Relaxed structures from a DFT study of As on O's site in SiO2 (P3221)

They can include metastable forms and reference structures, such as a clean host or a free molecule. Learned potentials proposed many of the starting structures, and made any amorphous part.

A periodic cell (1 As, 47 O and 24 Si atoms, charge +4, net moment 1 μB), relaxed in DD-RSH-CAM:
72
Lattice="-4.9196 -8.521 0 -9.8392 0 0 0 0 -10.8317" pbc="T T T"
Si -1.409 -1.969 -10.779
O -4.889 -7.157 -10.431
O -7.396 -6.431 -10.326
Si -6.343 -7.601 -10.109
O -9.901 -1.546 -10.078
O -7.489 -2.45 -9.997
O -9.918 -6.792 -9.86
O -5.01 -2.002 -9.798
O -12.449 -6.037 -9.695
O -2.472 -2.448 -9.723
Si -8.765 -2.143 -9.132
Si -11.18 -6.589 -8.922
Si -3.776 -2.165 -8.855
O -6.453 -8.157 -8.635
O -9.308 -3.548 -8.546
O -11.532 -7.978 -8.249
O -8.472 -1.224 -7.865
O -3.607 -0.908 -7.904
O -3.953 -3.354 -7.759
O -10.782 -5.557 -7.742
As -6.968 -4.62 -7.627
Si -2.38 -0.073 -7.351
Si -9.938 -4.317 -7.32
Si -7.567 -0.104 -7.176
O -7.933 -7.347 -6.592
O -8.467 -4.902 -6.574
O -13.379 -7.556 -6.416
O -6.139 -3.46 -6.39
Si -4.453 -3.645 -6.316
O -10.621 -3.402 -6.259
O -1.488 -0.898 -6.325
O -6.588 -0.851 -6.112
O -4.132 -5.056 -5.82
Si -8.248 -6.259 -5.503
Si -10.811 -2.071 -5.393
Si -13.442 -6.474 -5.254
Si -6.235 -2.135 -5.331
O -4.555 -2.417 -5.092
O -12.016 -6.139 -4.699
O -6.962 -5.899 -4.671
O -9.463 -1.698 -4.65
O -9.506 -6.455 -4.612
O -2.122 -2.486 -4.346
O -4.634 -6.91 -4.134
O -7.04 -2.458 -4.057
Si -10.827 -6.38 -3.688
Si -3.479 -2.4 -3.584
Si -6.02 -6.486 -3.498
Si -8.478 -2.014 -3.426
O -11.036 -7.786 -2.963
O -6.689 -7.795 -2.86
O -4.046 -3.665 -2.881
O -10.757 -5.146 -2.686
O -8.985 -3.259 -2.619
O -3.524 -1.147 -2.607
O -8.237 -0.741 -2.533
O -5.898 -5.382 -2.376
Si -7.751 -8.422 -1.887
Si -12.067 -8.313 -1.849
Si -10.024 -4.084 -1.764
Si -5.016 -4.24 -1.714
O -8.806 -7.396 -1.336
O -12.786 -7.029 -1.263
O -5.926 -3.071 -1.163
O -11.065 -2.99 -1.137
O -6.405 -0.587 -0.683
O -9.245 -4.872 -0.614
O -4.141 -4.837 -0.532
O -1.934 -0.373 -0.445
Si -8.88 -6.334 -0.125
Si -3.631 -6.267 -0.059
Si -6.21 -2.013 -0.012

A periodic cell (1 As, 47 O and 24 Si atoms, charge +2, net moment 1 μB), relaxed in DD-RSH-CAM:
72
Lattice="-4.9196 -8.521 0 -9.8392 0 0 0 0 -10.8317" pbc="T T T"
Si -1.235 -2.009 -10.698
O -7.237 -6.503 -10.506
O -4.807 -7.119 -10.058
O -4.801 -1.829 -10.091
Si -6.279 -7.658 -10.001
O -9.773 -6.747 -9.873
O -12.292 -5.977 -9.882
O -7.325 -2.341 -9.879
O -9.789 -1.545 -9.902
O -2.371 -2.576 -9.77
Si -11.081 -6.504 -8.994
Si -3.783 -2.387 -9.021
Si -8.592 -2.079 -8.974
O -6.664 -8.247 -8.597
O -9.121 -3.466 -8.379
O -11.466 -7.861 -8.281
O -4.287 -3.748 -8.344
As -7.013 -5.202 -7.951
O -10.738 -5.429 -7.855
O -3.603 -1.326 -7.847
O -8.299 -1.118 -7.753
Si -2.541 -0.28 -7.311
Si -9.805 -4.325 -7.244
Si -12.36 -8.456 -7.105
Si -5.137 -4.104 -7.029
O -8.449 -5.08 -6.562
O -8.223 -7.627 -6.542
O -13.35 -7.359 -6.518
O -5.714 -2.804 -6.369
O -1.525 -0.984 -6.323
O -10.557 -3.479 -6.167
O -4.305 -4.96 -6.003
O -6.492 -0.427 -5.919
Si -8.373 -6.415 -5.531
Si -3.677 -6.279 -5.362
Si -10.885 -2.143 -5.344
Si -5.95 -1.743 -5.21
O -7.066 -6.187 -4.694
O -12.123 -5.899 -4.718
O -9.64 -6.442 -4.617
O -9.554 -1.657 -4.638
O -4.578 -1.531 -4.421
O -2.175 -2.516 -4.288
O -4.636 -6.83 -4.212
O -7.049 -2.327 -4.225
Si -10.964 -6.298 -3.719
Si -8.459 -2.052 -3.55
Si -6.032 -6.54 -3.53
Si -3.526 -2.287 -3.486
O -11.272 -7.69 -3.005
O -4.102 -3.635 -2.881
O -8.908 -3.392 -2.824
O -6.533 -7.85 -2.746
O -10.8 -5.145 -2.624
O -5.98 -5.352 -2.485
O -8.328 -0.858 -2.514
O -3.195 -1.35 -2.219
Si -12.224 -8.333 -1.895
Si -5.089 -4.238 -1.774
Si -9.898 -4.108 -1.827
Si -7.566 -8.489 -1.75
O -8.739 -7.509 -1.34
O -13.072 -7.159 -1.249
O -6.02 -3.098 -1.17
O -10.772 -2.962 -1.081
O -6.456 -0.556 -0.768
O -9.068 -4.926 -0.73
O -4.278 -4.903 -0.563
O -1.73 -0.395 -0.326
Si -8.755 -6.38 -0.193
Si -6.161 -1.954 -0.072
Si -3.677 -6.271 -0.02

A periodic cell (1 As, 47 O and 24 Si atoms, net moment 1 μB), relaxed in DD-RSH-CAM:
72
Lattice="-4.9196 -8.521 0 -9.8392 0 0 0 0 -10.8317" pbc="T T T"
Si -6.115 -2.114 -10.796
O -7.028 -6.363 -10.413
O -12.005 -6.12 -10.263
O -4.697 -1.862 -10.129
O -9.548 -1.677 -10.092
O -2.18 -2.44 -9.838
O -4.589 -6.824 -9.707
O -9.537 -6.714 -9.741
O -7.157 -2.515 -9.654
Si -6.079 -6.689 -9.165
Si -10.977 -6.473 -9.1
Si -3.562 -2.25 -9.083
Si -8.544 -2.15 -8.955
O -6.506 -8.025 -8.391
O -11.428 -7.785 -8.321
O -3.898 -3.62 -8.341
O -9.13 -3.433 -8.229
O -10.929 -5.269 -8.065
O -3.489 -1.114 -7.973
O -8.334 -1.016 -7.857
As -6.697 -5.088 -7.732
Si -2.572 -0.043 -7.252
Si -12.375 -8.39 -7.194
Si -10.074 -4.23 -7.224
Si -4.826 -4.024 -7.11
O -8.418 -7.446 -6.585
O -13.325 -7.267 -6.584
O -11.038 -3.188 -6.513
O -5.477 -2.707 -6.501
O -9.268 -5.006 -6.09
O -1.71 -0.694 -6.083
O -3.999 -4.798 -5.989
O -6.577 -0.446 -5.992
Si -8.642 -6.329 -5.458
Si -3.645 -6.228 -5.383
Si -1.264 -2.058 -5.397
Si -6.004 -1.777 -5.336
O -7.263 -6.024 -4.72
O -9.678 -1.85 -4.724
O -12.121 -6.072 -4.596
O -7.163 -2.469 -4.479
O -4.793 -6.732 -4.401
O -4.752 -1.497 -4.401
O -9.655 -6.845 -4.345
O -2.329 -2.507 -4.307
Si -6.182 -6.513 -3.656
Si -8.537 -2.273 -3.695
Si -11.001 -6.527 -3.564
Si -3.672 -2.243 -3.502
O -6.66 -7.878 -2.986
O -8.935 -3.635 -2.976
O -4.232 -3.619 -2.938
O -11.449 -7.865 -2.836
O -8.378 -1.145 -2.582
O -10.804 -5.353 -2.497
O -6.028 -5.414 -2.514
O -3.38 -1.289 -2.279
Si -9.849 -4.266 -1.832
Si -5.095 -4.34 -1.807
Si -7.49 -0.078 -1.808
Si -2.552 -0.035 -1.793
O -8.54 -7.534 -1.197
O -13.373 -7.53 -1.134
O -10.689 -3.108 -1.13
O -6.006 -3.282 -1.042
O -4.13 -5.043 -0.75
O -8.929 -4.985 -0.744
O -6.61 -0.787 -0.686
O -1.52 -0.587 -0.708
Si -8.529 -6.382 -0.099
Si -13.449 -6.371 -0.048
Si -10.907 -1.961 -0.037

A periodic cell (1 As, 47 O and 24 Si atoms, charge -1), relaxed in DD-RSH-CAM:
72
Lattice="-4.9196 -8.521 0 -9.8392 0 0 0 0 -10.8317" pbc="T T T"
Si -6.094 -2.088 -10.797
O -7 -6.43 -10.442
O -12.002 -6.136 -10.25
O -4.689 -1.837 -10.104
O -9.571 -1.643 -10.086
O -9.531 -6.731 -9.755
O -2.193 -2.469 -9.82
O -4.597 -6.828 -9.682
O -7.182 -2.439 -9.697
Si -6.095 -6.661 -9.11
Si -10.961 -6.482 -9.098
Si -3.573 -2.28 -9.047
Si -8.552 -2.124 -8.96
O -6.554 -8.086 -8.476
O -3.925 -3.659 -8.358
O -11.407 -7.792 -8.312
O -9.172 -3.393 -8.251
O -10.909 -5.274 -8.072
O -3.485 -1.167 -7.915
O -8.339 -0.997 -7.853
As -6.726 -5.15 -7.678
Si -2.558 -0.048 -7.269
Si -12.368 -8.383 -7.185
Si -10.064 -4.223 -7.235
Si -4.914 -4.098 -7.161
O -8.442 -7.505 -6.564
O -13.296 -7.249 -6.575
O -11.033 -3.191 -6.51
O -5.5 -2.735 -6.529
O -9.275 -4.994 -6.09
O -1.663 -0.681 -6.102
O -3.972 -4.746 -6.013
O -6.585 -0.466 -5.988
Si -8.623 -6.326 -5.495
Si -3.67 -6.178 -5.408
Si -1.252 -2.05 -5.41
Si -6.004 -1.813 -5.367
O -9.668 -1.857 -4.72
O -12.166 -6.03 -4.57
O -7.336 -6.024 -4.61
O -7.157 -2.48 -4.475
O -9.702 -6.84 -4.419
O -4.822 -6.7 -4.431
O -4.758 -1.529 -4.422
O -2.315 -2.487 -4.311
Si -8.524 -2.264 -3.69
Si -11.008 -6.501 -3.596
Si -6.186 -6.505 -3.639
Si -3.669 -2.247 -3.519
O -6.613 -7.884 -2.954
O -8.916 -3.609 -2.941
O -4.2 -3.624 -2.924
O -11.452 -7.832 -2.849
O -8.362 -1.121 -2.591
O -5.999 -5.412 -2.493
O -10.773 -5.341 -2.517
O -3.395 -1.27 -2.31
Si -9.831 -4.267 -1.815
Si -5.068 -4.337 -1.788
Si -7.473 -0.055 -1.814
Si -2.558 -0.034 -1.794
O -8.554 -7.527 -1.224
O -13.364 -7.531 -1.115
O -10.684 -3.126 -1.097
O -5.971 -3.264 -1.036
O -8.911 -4.993 -0.735
O -4.106 -5.042 -0.733
O -6.556 -0.766 -0.726
O -1.559 -0.619 -0.704
Si -8.5 -6.395 -0.097
Si -13.46 -6.379 -0.014
Si -10.927 -1.97 -0.012

A periodic cell (48 O and 24 Si atoms), relaxed in DD-RSH-CAM:
72
Lattice="-4.9196 -8.521 0 -9.8392 0 0 0 0 -10.8317" pbc="T T T"
Si -13.421 -6.323 -10.822
Si -8.499 -6.342 -10.822
Si -10.953 -2.069 -10.83
Si -6.042 -2.057 -10.822
O -11.994 -6.072 -10.161
O -7.083 -6.071 -10.152
O -9.541 -1.845 -10.137
O -4.636 -1.794 -10.131
O -9.54 -6.759 -9.687
O -4.615 -6.74 -9.681
O -7.082 -2.505 -9.7
O -2.175 -2.478 -9.716
Si -10.961 -6.495 -9.023
Si -6.039 -6.483 -9.018
Si -8.492 -2.259 -9.011
Si -3.58 -2.224 -9.019
O -11.466 -7.819 -8.302
O -6.514 -7.812 -8.285
O -8.958 -3.596 -8.288
O -4.046 -3.562 -8.297
O -10.848 -5.331 -7.94
O -5.925 -5.311 -7.947
O -8.384 -1.09 -7.936
O -3.456 -1.063 -7.937
Si -7.465 -8.503 -7.212
Si -9.924 -4.26 -7.212
Si -4.99 -4.254 -7.216
Si -7.475 -0.002 -7.216
O -13.335 -7.456 -6.506
O -8.404 -7.418 -6.525
O -5.899 -3.164 -6.504
O -10.842 -3.143 -6.547
O -9.064 -4.958 -6.068
O -4.093 -4.971 -6.113
O -6.564 -0.696 -6.11
O -1.662 -0.681 -6.086
Si -13.453 -6.311 -5.404
Si -8.543 -6.303 -5.396
Si -6.088 -2.035 -5.397
Si -1.177 -2.037 -5.413
O -12.035 -6.071 -4.726
O -7.129 -6.05 -4.711
O -9.633 -1.787 -4.672
O -4.713 -1.762 -4.647
O -2.257 -2.531 -4.354
O -9.58 -6.788 -4.286
O -4.663 -6.746 -4.286
O -7.172 -2.52 -4.334
Si -10.996 -6.526 -3.605
Si -6.08 -6.51 -3.603
Si -8.557 -2.264 -3.6
Si -3.626 -2.268 -3.597
O -11.499 -7.865 -2.911
O -6.573 -7.86 -2.924
O -9.029 -3.615 -2.905
O -4.109 -3.622 -2.921
O -10.865 -5.393 -2.495
O -5.955 -5.385 -2.482
O -3.436 -1.163 -2.468
O -8.392 -1.14 -2.483
Si -9.931 -4.314 -1.794
Si -5.011 -4.303 -1.797
Si -7.475 -0.042 -1.792
Si -2.524 -0.049 -1.794
O -13.321 -7.489 -1.071
O -8.379 -7.508 -1.07
O -10.85 -3.233 -1.08
O -5.912 -3.204 -1.086
O -8.997 -5.014 -0.712
O -4.079 -4.994 -0.706
O -6.535 -0.723 -0.7
O -1.559 -0.722 -0.719

A periodic cell (1 As, 47 O and 24 Si atoms, charge +3), relaxed in HSE06:
72
Lattice="-4.9196 -8.521 0 -9.8392 0 0 0 0 -10.8317" pbc="T T T"
Si -11.014 -2.092 -10.642
O -7.164 -6.473 -10.524
O -4.637 -1.698 -10.214
Si -6.222 -7.641 -9.966
O -4.722 -7.139 -9.981
O -12.215 -5.951 -9.971
O -9.69 -6.814 -9.856
O -7.116 -2.373 -9.862
O -9.709 -1.755 -9.771
O -2.305 -2.694 -9.7
Si -3.758 -2.377 -9.06
Si -11.038 -6.506 -9.042
Si -8.38 -2.103 -8.955
O -6.639 -8.159 -8.528
O -4.441 -3.722 -8.449
O -11.43 -7.834 -8.256
O -8.636 -3.656 -8.286
O -10.706 -5.33 -7.957
As -7.321 -5.074 -7.99
O -3.567 -1.36 -7.823
O -8.206 -1.175 -7.688
Si -2.578 -0.226 -7.281
Si -9.797 -4.296 -7.214
Si -12.336 -8.419 -7.063
Si -5.283 -4.002 -7.106
O -8.361 -7.558 -6.605
O -13.429 -7.352 -6.582
O -8.502 -5.05 -6.418
O -10.571 -3.224 -6.406
O -5.783 -2.689 -6.398
O -1.562 -0.766 -6.176
O -4.598 -5.036 -6.123
O -6.476 -0.307 -5.821
Si -8.46 -6.468 -5.441
Si -3.787 -6.256 -5.425
Si -10.87 -2.021 -5.343
Si -5.934 -1.667 -5.153
O -12.217 -5.768 -4.827
O -9.492 -1.613 -4.658
O -9.766 -6.451 -4.59
O -7.131 -6.295 -4.618
O -4.51 -1.501 -4.414
O -2.122 -2.588 -4.315
O -4.642 -6.848 -4.2
O -6.998 -2.304 -4.142
Si -11.137 -6.287 -3.749
Si -6.039 -6.608 -3.47
Si -3.485 -2.357 -3.495
Si -8.46 -2.094 -3.517
O -11.464 -7.733 -3.117
O -4.1 -3.749 -2.984
O -8.95 -3.511 -2.939
O -6.443 -7.981 -2.71
O -10.947 -5.183 -2.586
O -6.04 -5.4 -2.415
O -8.427 -0.971 -2.367
O -3.138 -1.499 -2.154
Si -12.337 -8.33 -1.899
Si -9.931 -4.171 -1.866
Si -5.102 -4.24 -1.803
Si -2.584 -0.089 -1.712
O -8.694 -7.606 -1.345
O -13.198 -7.104 -1.327
O -5.979 -2.984 -1.295
O -10.733 -2.983 -1.085
O -9.053 -4.976 -0.772
O -6.48 -0.432 -0.734
O -4.314 -4.829 -0.51
Si -8.71 -6.435 -0.227
O -1.652 -0.457 -0.247
Si -6.043 -1.861 -0.149
Si -3.679 -6.227 -0.032

A periodic cell (1 As, 47 O and 24 Si atoms, charge +1), relaxed in HSE06:
72
Lattice="-4.9196 -8.521 0 -9.8392 0 0 0 0 -10.8317" pbc="T T T"
Si -3.676 -6.21 -10.791
Si -10.832 -2.104 -10.724
O -7.097 -6.244 -10.512
O -4.533 -1.705 -10.331
O -12.024 -6.025 -10.22
O -9.468 -2.013 -9.861
O -9.554 -6.882 -9.819
O -6.9 -2.574 -9.712
O -2.133 -2.577 -9.702
O -4.681 -6.464 -9.541
Si -6.244 -6.483 -9.188
Si -10.945 -6.477 -9.123
Si -3.579 -2.208 -9.137
Si -8.244 -2.31 -8.898
O -4.168 -3.547 -8.454
O -6.604 -7.822 -8.37
O -11.444 -7.74 -8.275
O -10.701 -5.207 -8.156
O -8.474 -3.78 -8.066
O -3.515 -1.088 -7.988
O -8.123 -1.206 -7.757
As -6.972 -5.042 -7.48
Si -7.566 -8.489 -7.249
Si -9.878 -4.271 -7.182
Si -5.039 -3.868 -7.153
Si -12.358 -8.4 -7.134
O -10.68 -2.948 -6.806
O -13.506 -7.38 -6.662
O -8.589 -7.464 -6.534
O -5.523 -2.549 -6.413
O -4.274 -4.896 -6.197
O -1.678 -0.574 -6.119
O -9.358 -5.01 -5.87
O -6.549 -0.269 -5.843
Si -3.757 -6.257 -5.505
Si -1.172 -1.979 -5.535
Si -8.732 -6.411 -5.312
Si -5.983 -1.622 -5.18
O -12.148 -6.009 -4.867
O -2.346 -2.645 -4.657
O -9.67 -1.738 -4.699
O -7.316 -6.169 -4.607
O -4.777 -6.742 -4.375
O -7.141 -2.339 -4.323
O -4.673 -1.394 -4.281
O -9.766 -6.921 -4.202
Si -6.157 -6.586 -3.574
Si -11.207 -6.473 -3.643
Si -3.542 -2.342 -3.614
Si -8.583 -2.217 -3.61
O -4.185 -3.745 -3.152
O -8.996 -3.657 -3.034
O -6.461 -8 -2.882
O -11.804 -7.743 -2.871
O -11.08 -5.221 -2.639
O -6.045 -5.436 -2.456
O -8.56 -1.157 -2.394
O -2.99 -1.586 -2.317
Si -9.96 -4.317 -1.928
Si -5.062 -4.291 -1.908
Si -12.603 -8.513 -1.718
Si -2.362 -0.236 -1.728
O -5.936 -3.089 -1.279
O -8.482 -7.809 -1.212
O -10.676 -3.182 -1.058
O -9.065 -5.223 -0.963
O -13.568 -7.494 -0.932
O -4.099 -4.883 -0.756
O -6.645 -0.634 -0.656
O -1.38 -0.662 -0.508
Si -8.586 -6.548 -0.23
Si -5.992 -1.993 -0.105

A periodic cell (1 As, 47 O and 24 Si atoms, charge +4, atomic moments summing to 0.6 μB), relaxed in r2SCAN:
72
Lattice="-4.9196 -8.521 0 -9.8392 0 0 0 0 -10.8317" pbc="T T T"
Si -1.361 -1.961 -10.808
O -4.818 -7.157 -10.328
O -7.331 -6.339 -10.34
O -9.782 -1.573 -10.18
Si -6.319 -7.565 -10.086
O -7.367 -2.549 -9.875
O -4.87 -1.923 -9.944
O -9.822 -6.822 -9.779
O -12.349 -5.942 -9.762
O -2.351 -2.484 -9.671
Si -8.743 -2.226 -9.132
Si -11.164 -6.622 -8.919
Si -3.732 -2.21 -8.884
O -6.477 -8.193 -8.628
O -9.358 -3.659 -8.613
O -11.623 -8.058 -8.366
O -4.015 -3.466 -7.862
O -8.537 -1.331 -7.801
O -3.618 -1.003 -7.823
O -10.832 -5.646 -7.643
As -7.037 -4.545 -7.647
Si -10.021 -4.331 -7.309
Si -2.43 -0.049 -7.319
Si -7.629 -0.129 -7.205
O -8.065 -7.276 -6.682
O -13.468 -7.537 -6.496
O -8.538 -4.815 -6.472
O -6.14 -3.425 -6.36
O -10.781 -3.311 -6.37
Si -4.44 -3.639 -6.347
O -1.514 -0.74 -6.189
O -6.585 -0.767 -6.096
O -4.062 -5.013 -5.757
Si -8.232 -6.237 -5.483
Si -10.805 -2.017 -5.387
Si -13.393 -6.485 -5.277
Si -6.195 -2.061 -5.311
O -4.484 -2.36 -5.12
O -11.89 -6.235 -4.829
O -6.841 -5.92 -4.764
O -9.358 -1.733 -4.752
O -9.381 -6.512 -4.442
O -2.023 -2.471 -4.233
O -4.523 -6.926 -4.075
O -6.937 -2.399 -3.976
Si -10.813 -6.464 -3.667
Si -3.455 -2.416 -3.564
Si -5.972 -6.521 -3.512
Si -8.459 -2.052 -3.435
O -11.091 -7.897 -2.969
O -6.68 -7.863 -2.929
O -4.058 -3.722 -2.913
O -8.986 -3.381 -2.737
O -10.857 -5.217 -2.646
O -3.595 -1.164 -2.554
O -8.372 -0.791 -2.458
O -5.951 -5.423 -2.341
Si -7.767 -8.409 -1.9
Si -12.179 -8.312 -1.831
Si -10.071 -4.101 -1.803
Si -5.072 -4.223 -1.721
O -8.807 -7.329 -1.357
O -12.874 -6.948 -1.346
O -5.998 -2.998 -1.251
O -11.105 -2.94 -1.239
O -9.293 -4.808 -0.569
O -6.546 -0.52 -0.577
O -4.214 -4.752 -0.465
O -1.917 -0.345 -0.438
Si -8.856 -6.281 -0.102
Si -3.628 -6.199 -0.055
Si -6.198 -1.984 -0.014

A periodic cell (1 As, 47 O and 24 Si atoms, charge +3), relaxed in DD-RSH-CAM:
72
Lattice="-4.9196 -8.521 0 -9.8392 0 0 0 0 -10.8317" pbc="T T T"
Si -11.037 -2.105 -10.619
O -7.228 -6.548 -10.531
O -4.728 -1.72 -10.167
Si -6.257 -7.669 -9.98
O -4.781 -7.143 -10.029
O -9.77 -6.793 -9.919
O -12.29 -5.978 -9.9
O -7.209 -2.342 -9.931
O -2.382 -2.647 -9.74
O -9.777 -1.817 -9.691
Si -3.799 -2.35 -9.053
Si -11.05 -6.461 -9.041
Si -8.401 -2.085 -8.957
O -6.658 -8.182 -8.553
O -4.446 -3.676 -8.409
O -11.387 -7.735 -8.176
O -8.579 -3.598 -8.207
O -10.642 -5.253 -8.046
As -7.289 -5.004 -7.977
O -3.579 -1.328 -7.852
O -8.143 -1.112 -7.763
Si -2.561 -0.246 -7.304
Si -9.755 -4.293 -7.217
Si -12.29 -8.41 -7.057
Si -5.238 -4.011 -7.071
O -8.28 -7.589 -6.572
O -13.381 -7.403 -6.509
O -8.488 -5.108 -6.475
O -10.519 -3.291 -6.344
O -5.701 -2.744 -6.304
O -1.547 -0.863 -6.263
O -4.559 -5.095 -6.173
O -6.441 -0.369 -5.856
Si -8.462 -6.484 -5.46
Si -3.792 -6.285 -5.411
Si -10.89 -2.063 -5.358
Si -5.933 -1.689 -5.127
O -12.26 -5.79 -4.78
O -9.806 -6.425 -4.688
O -7.198 -6.299 -4.568
O -9.56 -1.641 -4.628
O -2.186 -2.574 -4.376
O -4.562 -1.512 -4.329
O -4.712 -6.833 -4.238
O -7.056 -2.277 -4.181
Si -11.116 -6.248 -3.771
Si -6.067 -6.575 -3.471
Si -3.482 -2.341 -3.483
Si -8.483 -2.048 -3.523
O -11.419 -7.656 -3.088
O -4.068 -3.704 -2.919
O -8.934 -3.415 -2.852
O -10.879 -5.119 -2.666
O -6.447 -7.894 -2.644
O -6.001 -5.35 -2.474
O -8.398 -0.876 -2.457
O -3.043 -1.477 -2.196
Si -12.291 -8.308 -1.921
Si -9.907 -4.157 -1.856
Si -5.075 -4.246 -1.795
Si -2.559 -0.082 -1.7
O -8.701 -7.672 -1.32
O -13.123 -7.133 -1.262
O -5.952 -3.033 -1.247
O -10.709 -3.026 -1.012
O -9.054 -5.044 -0.834
O -6.458 -0.497 -0.815
O -4.314 -4.892 -0.538
Si -8.744 -6.478 -0.248
Si -6.078 -1.887 -0.16
O -1.639 -0.475 -0.246
Si -3.694 -6.259 -0.016

A periodic cell (1 As, 47 O and 24 Si atoms, charge +1), relaxed in DD-RSH-CAM:
72
Lattice="-4.9196 -8.521 0 -9.8392 0 0 0 0 -10.8317" pbc="T T T"
Si -3.688 -6.233 -10.782
Si -10.841 -2.145 -10.709
O -7.175 -6.264 -10.476
O -4.598 -1.726 -10.275
O -12.092 -6.004 -10.14
O -9.64 -6.882 -9.898
O -6.973 -2.573 -9.769
O -2.195 -2.56 -9.75
O -9.535 -2.059 -9.78
O -4.749 -6.437 -9.595
Si -6.28 -6.463 -9.202
Si -10.955 -6.438 -9.123
Si -3.595 -2.18 -9.128
Si -8.256 -2.298 -8.897
O -4.148 -3.484 -8.392
O -6.603 -7.76 -8.343
O -11.421 -7.649 -8.213
O -10.604 -5.163 -8.222
O -8.429 -3.734 -8.013
O -3.48 -1.037 -8.033
O -8.059 -1.16 -7.823
As -6.958 -5.001 -7.492
Si -7.532 -8.486 -7.257
Si -9.833 -4.27 -7.188
Si -12.319 -8.392 -7.137
Si -5.002 -3.863 -7.121
O -10.649 -2.994 -6.759
O -13.466 -7.421 -6.619
O -8.525 -7.493 -6.496
O -5.48 -2.598 -6.325
O -4.261 -4.953 -6.248
O -1.643 -0.626 -6.188
O -9.344 -5.065 -5.921
O -6.514 -0.315 -5.887
Si -3.786 -6.286 -5.507
Si -1.192 -2.004 -5.544
Si -8.753 -6.438 -5.315
Si -5.995 -1.637 -5.165
O -12.232 -6.028 -4.804
O -2.42 -2.6 -4.717
O -9.746 -1.772 -4.649
O -7.398 -6.194 -4.534
O -4.87 -6.732 -4.448
O -7.206 -2.292 -4.363
O -9.845 -6.92 -4.275
O -4.736 -1.414 -4.222
Si -6.185 -6.56 -3.575
Si -11.224 -6.444 -3.642
Si -3.551 -2.312 -3.622
Si -8.608 -2.176 -3.608
O -4.144 -3.7 -3.111
O -8.97 -3.584 -2.97
O -6.435 -7.931 -2.815
O -11.781 -7.667 -2.801
O -11.022 -5.169 -2.708
O -6.003 -5.388 -2.519
O -8.538 -1.081 -2.452
O -2.929 -1.543 -2.386
Si -9.925 -4.32 -1.931
Si -5.021 -4.299 -1.917
Si -12.57 -8.506 -1.715
Si -2.317 -0.242 -1.726
O -8.437 -7.871 -1.165
O -5.877 -3.143 -1.231
O -9.056 -5.306 -1.045
O -10.624 -3.247 -0.992
O -13.501 -7.542 -0.857
O -4.078 -4.963 -0.817
O -6.627 -0.706 -0.722
O -1.345 -0.733 -0.546
Si -8.618 -6.59 -0.25
Si -6.007 -2.029 -0.109

A periodic cell (1 As, 47 O and 24 Si atoms, charge +4, atomic moments summing to 0.6 μB), relaxed in r2SCAN:
72
Lattice="-4.9196 -8.521 0 -9.8392 0 0 0 0 -10.8317" pbc="T T T"
Si -1.367 -1.942 -10.815
O -4.806 -7.156 -10.354
O -7.317 -6.333 -10.341
O -9.8 -1.54 -10.172
Si -6.304 -7.567 -10.102
O -7.403 -2.525 -9.911
O -4.902 -1.996 -9.901
O -9.807 -6.818 -9.77
O -12.347 -5.96 -9.74
O -2.356 -2.467 -9.681
Si -8.758 -2.2 -9.135
Si -11.149 -6.625 -8.907
Si -3.722 -2.2 -8.876
O -6.459 -8.18 -8.637
O -9.377 -3.624 -8.606
O -11.585 -8.062 -8.341
O -3.922 -3.45 -7.828
O -8.523 -1.311 -7.807
O -3.638 -0.964 -7.848
As -7.012 -4.562 -7.664
O -10.815 -5.636 -7.644
Si -9.998 -4.328 -7.3
Si -2.419 -0.047 -7.338
Si -7.62 -0.116 -7.194
O -8.007 -7.272 -6.662
O -13.465 -7.517 -6.509
O -8.502 -4.805 -6.504
O -6.133 -3.369 -6.433
Si -4.444 -3.637 -6.348
O -10.734 -3.351 -6.303
O -1.517 -0.792 -6.237
O -6.605 -0.745 -6.057
O -4.16 -5.034 -5.758
Si -8.226 -6.21 -5.496
Si -10.81 -2.026 -5.374
Si -13.433 -6.48 -5.276
Si -6.212 -2.065 -5.316
O -4.505 -2.368 -5.12
O -11.948 -6.184 -4.798
O -6.875 -5.881 -4.719
O -9.392 -1.682 -4.71
O -9.427 -6.481 -4.518
O -2.058 -2.466 -4.243
O -4.564 -6.969 -4.091
O -6.971 -2.448 -4.002
Si -10.826 -6.444 -3.689
Si -3.482 -2.418 -3.561
Si -5.996 -6.539 -3.508
Si -8.467 -2.055 -3.428
O -11.078 -7.89 -3.007
O -6.724 -7.882 -2.949
O -4.066 -3.74 -2.923
O -9.003 -3.379 -2.729
O -10.844 -5.227 -2.634
O -3.621 -1.184 -2.531
O -8.325 -0.815 -2.433
O -5.928 -5.473 -2.308
Si -7.79 -8.421 -1.896
Si -12.128 -8.321 -1.84
Si -10.075 -4.105 -1.791
Si -5.06 -4.248 -1.717
O -8.816 -7.329 -1.353
O -12.826 -6.965 -1.334
O -5.994 -3.034 -1.241
O -11.109 -2.946 -1.226
O -9.29 -4.806 -0.558
O -6.457 -0.527 -0.605
O -4.178 -4.759 -0.468
O -1.934 -0.333 -0.442
Si -8.849 -6.28 -0.1
Si -3.6 -6.207 -0.059
Si -6.196 -2.001 -0.019
